Relaxed structures: Sn3SiGe4

In Sn3SiGe4, every Sn atom was replaced by Ti or Ru. Each began in the structure of Sn3SiGe4, and the atoms and the lattice relaxed within its symmetry.

Sn3SiGe4 (P3m1), relaxed in r2SCAN (VASP):
{"group": "P3m1", "cell": {"a": 4.225, "c": 13.907}, "sites": [["Ge", "1a", 0, 0, 0.0952], ["Ge", "1a", 0, 0, 0.4094], ["Ge", "1b", "1/3", "2/3", 0.8366], ["Ge", "1c", "2/3", "1/3", 0.1498], ["Si", "1b", "1/3", "2/3", 0.6628], ["Sn", "1a", 0, 0, 0.5992], ["Sn", "1a", 0, 0, 0.9048], ["Sn", "1c", "2/3", "1/3", 0.3422]]}

Ti3SiGe4 (P3m1), unstable to distortion according to a learned potential, relaxed in PBEsol (VASP):
{"group": "P3m1", "cell": {"a": 3.977, "c": 13.833}, "sites": [["Ge", "1a", 0, 0, 0.0902], ["Ge", "1a", 0, 0, 0.4129], ["Ge", "1b", "1/3", "2/3", 0.8345], ["Ge", "1c", "2/3", "1/3", 0.1558], ["Si", "1b", "1/3", "2/3", 0.665], ["Ti", "1a", 0, 0, 0.5934], ["Ti", "1a", 0, 0, 0.9069], ["Ti", "1c", "2/3", "1/3", 0.3411]]}

Ru3SiGe4 (P3m1), relaxed in PBEsol (VASP):
{"group": "P3m1", "cell": {"a": 3.885, "c": 10.702}, "sites": [["Ge", "1a", 0, 0, 0.0993], ["Ge", "1a", 0, 0, 0.3701], ["Ge", "1b", "1/3", "2/3", 0.7955], ["Ge", "1c", "2/3", "1/3", 0.2155], ["Ru", "1a", 0, 0, 0.6345], ["Ru", "1a", 0, 0, 0.8753], ["Ru", "1c", "2/3", "1/3", 0.4556], ["Si", "1b", "1/3", "2/3", 0.5542]]}

Ti3SiGe4 (P3m1), held on the lattice of Sn3SiGe4, relaxed in r2SCAN (VASP):
{"group": "P3m1", "cell": {"a": 4.228, "c": 13.891}, "sites": [["Ge", "1a", 0, 0, 0.0908], ["Ge", "1a", 0, 0, 0.4104], ["Ge", "1b", "1/3", "2/3", 0.837], ["Ge", "1c", "2/3", "1/3", 0.1554], ["Si", "1b", "1/3", "2/3", 0.6614], ["Ti", "1a", 0, 0, 0.5978], ["Ti", "1a", 0, 0, 0.9003], ["Ti", "1c", "2/3", "1/3", 0.3468]]}

Ti3SiGe4 (P3m1), held on the lattice of Sn3SiGe4, relaxed in PBEsol (VASP):
{"group": "P3m1", "cell": {"a": 4.217, "c": 13.856}, "sites": [["Ge", "1a", 0, 0, 0.09], ["Ge", "1a", 0, 0, 0.4108], ["Ge", "1b", "1/3", "2/3", 0.8366], ["Ge", "1c", "2/3", "1/3", 0.1568], ["Si", "1b", "1/3", "2/3", 0.6601], ["Ti", "1a", 0, 0, 0.5972], ["Ti", "1a", 0, 0, 0.9002], ["Ti", "1c", "2/3", "1/3", 0.3481]]}
